Relaxed structures: SnSi2Ge3

A uniaxial stress strained SnSi2Ge3 along [001]. Positive strain is tensile. The atoms and the rest of the lattice relaxed, so that the only stress is the imposed one.

SnSi2Ge3 (Imm2), relaxed in optB88-vdW (VASP):
{"group": "Imm2", "cell": {"a": 4.108, "b": 12.316, "c": 5.819}, "sites": [["Ge", "2b", 0, 0.5, 0.7833], ["Ge", "4d", 0, 0.1781, 0.7338], ["Si", "4d", 0, 0.331, 0.9998], ["Sn", "2a", 0, 0, 0.9996]]}

SnSi2Ge3 (Imm2), -1% uniaxial strain along [001], relaxed in r2SCAN (VASP):
{"group": "Imm2", "cell": {"a": 4.057, "b": 12.17, "c": 5.679}, "sites": [["Ge", "2b", 0, 0.5, 0.7837], ["Ge", "4d", 0, 0.178, 0.7337], ["Si", "4d", 0, 0.3311, 0.9997], ["Sn", "2a", 0, 0, 0.9995]]}

SnSi2Ge3 (Imm2), -1% uniaxial strain along [001], relaxed in PBEsol (GPAW):
{"group": "Imm2", "cell": {"a": 4.064, "b": 12.176, "c": 5.677}, "sites": [["Ge", "2b", 0, 0.5, 0.2178], ["Ge", "4d", 0, 0.1776, 0.2658], ["Si", "4d", 0, 0.3312, 0.9999], ["Sn", "2a", 0, 0, 0.0007]]}

SnSi2Ge3 (Imm2), -1% uniaxial strain along [001], relaxed in optB88-vdW (VASP):
{"group": "Imm2", "cell": {"a": 4.119, "b": 12.35, "c": 5.761}, "sites": [["Ge", "2b", 0, 0.5, 0.7833], ["Ge", "4d", 0, 0.1781, 0.7338], ["Si", "4d", 0, 0.3311, 0.9999], ["Sn", "2a", 0, 0, 0.9994]]}

SnSi2Ge3 (Imm2), -0.5% uniaxial strain along [001], relaxed in r2SCAN (VASP):
{"group": "Imm2", "cell": {"a": 4.051, "b": 12.153, "c": 5.708}, "sites": [["Ge", "2b", 0, 0.5, 0.2164], ["Ge", "4d", 0, 0.178, 0.2662], ["Si", "4d", 0, 0.331, 0.0004], ["Sn", "2a", 0, 0, 0.0004]]}

SnSi2Ge3 (Imm2), -0.5% uniaxial strain along [001], relaxed in PBEsol (GPAW):
{"group": "Imm2", "cell": {"a": 4.057, "b": 12.158, "c": 5.705}, "sites": [["Ge", "2b", 0, 0.5, 0.2178], ["Ge", "4d", 0, 0.1776, 0.2658], ["Si", "4d", 0, 0.3311, 0], ["Sn", "2a", 0, 0, 0.0006]]}

SnSi2Ge3 (Imm2), -0.5% uniaxial strain along [001], relaxed in optB88-vdW (VASP):
{"group": "Imm2", "cell": {"a": 4.113, "b": 12.332, "c": 5.79}, "sites": [["Ge", "2b", 0, 0.5, 0.7833], ["Ge", "4d", 0, 0.1781, 0.7338], ["Si", "4d", 0, 0.3311, 0.9998], ["Sn", "2a", 0, 0, 0.9995]]}

SnSi2Ge3 (Imm2), +0.5% uniaxial strain along [001], relaxed in r2SCAN (VASP):
{"group": "Imm2", "cell": {"a": 4.041, "b": 12.12, "c": 5.765}, "sites": [["Ge", "2b", 0, 0.5, 0.2165], ["Ge", "4d", 0, 0.178, 0.2662], ["Si", "4d", 0, 0.3309, 0.0004], ["Sn", "2a", 0, 0, 0.0002]]}

SnSi2Ge3 (Imm2), +0.5% uniaxial strain along [001], relaxed in PBEsol (GPAW):
{"group": "Imm2", "cell": {"a": 4.046, "b": 12.122, "c": 5.763}, "sites": [["Ge", "2b", 0, 0.5, 0.2179], ["Ge", "4d", 0, 0.1776, 0.2658], ["Si", "4d", 0, 0.331, 0.0001], ["Sn", "2a", 0, 0, 0.0004]]}

SnSi2Ge3 (Imm2), +0.5% uniaxial strain along [001], relaxed in optB88-vdW (VASP):
{"group": "Imm2", "cell": {"a": 4.102, "b": 12.3, "c": 5.848}, "sites": [["Ge", "2b", 0, 0.5, 0.7833], ["Ge", "4d", 0, 0.178, 0.7338], ["Si", "4d", 0, 0.3309, 0.9997], ["Sn", "2a", 0, 0, 0.9997]]}

SnSi2Ge3 (Imm2), +1% uniaxial strain along [001], relaxed in r2SCAN (VASP):
{"group": "Imm2", "cell": {"a": 4.035, "b": 12.104, "c": 5.794}, "sites": [["Ge", "2b", 0, 0.5, 0.2166], ["Ge", "4d", 0, 0.178, 0.2662], ["Si", "4d", 0, 0.3309, 0.0005], ["Sn", "2a", 0, 0, 0.0001]]}

SnSi2Ge3 (Imm2), +1% uniaxial strain along [001], relaxed in PBEsol (GPAW):
{"group": "Imm2", "cell": {"a": 4.04, "b": 12.105, "c": 5.791}, "sites": [["Ge", "2b", 0, 0.5, 0.218], ["Ge", "4d", 0, 0.1776, 0.2657], ["Si", "4d", 0, 0.3309, 0.0001], ["Sn", "2a", 0, 0, 0.0003]]}

SnSi2Ge3 (Imm2), +1% uniaxial strain along [001], relaxed in optB88-vdW (VASP):
{"group": "Imm2", "cell": {"a": 4.097, "b": 12.286, "c": 5.877}, "sites": [["Ge", "2b", 0, 0.5, 0.7833], ["Ge", "4d", 0, 0.178, 0.7339], ["Si", "4d", 0, 0.3309, 0.9996], ["Sn", "2a", 0, 0, 0.9997]]}

SnSi2Ge3 (Imm2), +1% uniaxial strain along [001], other dimensions held, relaxed in r2SCAN (VASP):
{"group": "Imm2", "cell": {"a": 4.046, "b": 12.136, "c": 5.794}, "sites": [["Ge", "2b", 0, 0.5, 0.7833], ["Ge", "4d", 0, 0.1779, 0.7339], ["Si", "4d", 0, 0.3309, 0.9995], ["Sn", "2a", 0, 0, 0.9999]]}

SnSi2Ge3 (Imm2), +1% uniaxial strain along [001], other dimensions held, relaxed in PBEsol (GPAW):
{"group": "Imm2", "cell": {"a": 4.052, "b": 12.14, "c": 5.791}, "sites": [["Ge", "2b", 0, 0.5, 0.218], ["Ge", "4d", 0, 0.1776, 0.2657], ["Si", "4d", 0, 0.331, 0.0002], ["Sn", "2a", 0, 0, 0.0002]]}

SnSi2Ge3 (Imm2), +1% uniaxial strain along [001], other dimensions held, relaxed in optB88-vdW (VASP):
{"group": "Imm2", "cell": {"a": 4.108, "b": 12.316, "c": 5.877}, "sites": [["Ge", "2b", 0, 0.5, 0.7832], ["Ge", "4d", 0, 0.178, 0.7339], ["Si", "4d", 0, 0.3309, 0.9996], ["Sn", "2a", 0, 0, 0.9998]]}
